Trigonal CoAgAl from first principles

The starting structure is that of Al (Fm-3m), with 1/3 of the Al replaced by Co and 1/3 of the Al replaced by Ag in one ordered arrangement.

Method
The geometry is from PBEsol (GPAW, 650 eV cutoff) under symmetry constraints. Single-point runs followed with r2SCAN (VASP). Values from the machine-learned potential SevenNet-0 follow a separate relaxation.

Computing times, on virtual CPUs of a shared server
Method | k-points | One run
PBEsol (GPAW) | 15×15×6 | 3 min on 2 CPUs
r2SCAN (VASP) | 15×15×6 | not given
SevenNet-0 | n/a | under 1 s on 1 CPU
One run is the wall time to compute the 3-atom cell from scratch, at fixed geometry with those k-points, plus any analysis of its bands, orbitals and charges, which differs between methods.

The density of states is a broadened average over interpolated bands, and can be 20% or more from the value at the Fermi level itself. The Fermi velocity is from interpolated bands, which at times puts it 10 to 20% too low. The spins were started parallel, and another order may lie lower.

Properties
Property | PBEsol | SevenNet-0 | r2SCAN
Formation energy (eV/atom) | 0.059 | −0.009 | n/a
Spin moment per atom (μB) | 0.33 | n/a | 0.48
Volume per atom (Å³) | 13.89 | 14.13 | n/a
Bulk modulus (GPa) | n/a | 131 | n/a
Density of states at E_F (states/eV per atom) | 0.77 | n/a | 0.33
Mean Fermi velocity (10⁵ m/s) | 3.1 | n/a | 5.9

It has no band gap in PBEsol, and the states at the Fermi level are mainly Co d.

Stability
At 0 K, SevenNet-0 finds no imaginary vibration in a supercell of 12 atoms. In PBEsol it is unstable against its elements.

Structure
The crystal is trigonal (P3m1). Its primitive cell in extended XYZ format, in Å:
3
Lattice="1.383 2.3955 0 1.383 -2.3955 0 0 0 -6.2884" pbc="T T T"
Al 1.383 0.798 -4.034
Co 1.383 -0.798 -2.225
Ag 0 0 -0.03